Crystal record: Ag4Zn2SiGeSe4Te4 (C2)

This crystal was built from Ag2HgGeSe2Te2 (Fmm2) by rearranging the Ge and Ag atoms into a pattern of space group C2, then replacing 50% of the Ge by Si in an ordered pattern, then replacing Hg by Zn.

VASP relaxed the cell in HSE06, with PBE PAW potentials (Si, Zn, Ge_d, Se, Ag, Te_GW), a 500 eV cutoff, Gaussian smearing of 0.02 eV, 25% exact exchange screened at 0.2 1/Å, and energies, forces and stresses corrected to twice the k-points along each axis by r2SCAN's change. A copy was also relaxed with r2SCAN (VASP).

Computing times, on virtual CPUs of a shared Intel Xeon server
Method | k-points | One run
HSE06 (VASP) | 2×2×2 | 5.6 min on 12 CPUs
r2SCAN (VASP) | 4×4×3 | 5.2 min on 8 CPUs
One run is the wall time to compute the 16-atom cell from scratch, at fixed geometry with those k-points, plus any analysis of its bands, orbitals and charges, which differs between methods. Semilocal runs correct the energies, forces and stresses of HSE06 (VASP) for a coarse k-mesh, and a single run's time leaves them out.

Spin-orbit coupling is left out of the properties listed below, though the crystal holds Te. The HSE06 k-mesh is coarse, which can put its gap about 0.05 eV off.

data_Ag4Zn2SiGeSe4Te4
_symmetry_space_group_name_H-M 'C2'
_symmetry_Int_Tables_number 5
_cell_length_a 8.791
_cell_length_b 11.444
_cell_length_c 8.77
_cell_angle_alpha 90
_cell_angle_beta 91.52
_cell_angle_gamma 90
loop_
_atom_site_label
_atom_site_fract_x
_atom_site_fract_y
_atom_site_fract_z
Ag1 0.2524 0.5219 0.2469
Se1 0.4876 0.1342 0.2752
Se2 0.0146 0.1381 0.2176
Si1 0 0.2502 0
Ge1 0 0.7525 0.5
Ag2 0 0.7482 0
Ag3 0 0.2519 0.5
Te1 0.2626 0.3851 0.5067
Te2 0.2674 0.8784 0.0068
Zn1 0.2507 0.0176 0.2467

At 0 K, the machine-learned potential MACE-MPA-0 finds no imaginary vibration at the zone centre.

Property | Method and value
Band gap (eV) | HSE06 gives 1.37, r2SCAN gives 0.78
Formation energy (eV/atom) | HSE06 gives −0.373, r2SCAN gives −0.318
Volume per atom (Å³) | HSE06 gives 27.56, r2SCAN gives 27.26

In HSE06 the gap is direct; the valence edge is mainly Te p and Se p. PBEsol in the program VASP disagrees on the band gap, giving 0.30 eV.